Relaxed structures: AuAg2CuIn

In AuAg2CuIn, every Cu atom was replaced by Ni or Pd. Each began in the structure of AuAg2CuIn, and the atoms and the lattice relaxed within its symmetry.

AuAg2CuIn (R3m), unstable to distortion according to a learned potential, relaxed in r2SCAN (VASP):
{"group": "R3m", "cell": {"a": 2.971, "c": 34.199}, "sites": [["Ag", "3a", 0, 0, 0.2041], ["Ag", "3a", 0, 0, 0.8027], ["Au", "3a", 0, 0, 0.4004], ["Cu", "3a", 0, 0, 0.5978], ["In", "3a", 0, 0, 0.995]]}

AuAg2CuIn (R3m), unstable to distortion according to a learned potential, relaxed in PBEsol (VASP):
{"group": "R3m", "cell": {"a": 2.936, "c": 33.9}, "sites": [["Ag", "3a", 0, 0, 0.2038], ["Ag", "3a", 0, 0, 0.8027], ["Au", "3a", 0, 0, 0.4007], ["Cu", "3a", 0, 0, 0.5977], ["In", "3a", 0, 0, 0.9952]]}

AuAg2NiIn (R3m), unstable to distortion according to a learned potential, relaxed in PBEsol (VASP):
{"group": "R3m", "cell": {"a": 2.94, "c": 33.036}, "sites": [["Ag", "3a", 0, 0, 0.2052], ["Ag", "3a", 0, 0, 0.8029], ["Au", "3a", 0, 0, 0.3993], ["In", "3a", 0, 0, 0.9929], ["Ni", "3a", 0, 0, 0.5998]]}

AuAg2PdIn (R3m), relaxed in PBEsol (VASP):
{"group": "R3m", "cell": {"a": 2.976, "c": 33.78}, "sites": [["Ag", "3a", 0, 0, 0.1985], ["Ag", "3a", 0, 0, 0.7986], ["Au", "3a", 0, 0, 0.5996], ["In", "3a", 0, 0, 0.0035], ["Pd", "3a", 0, 0, 0.3999]]}
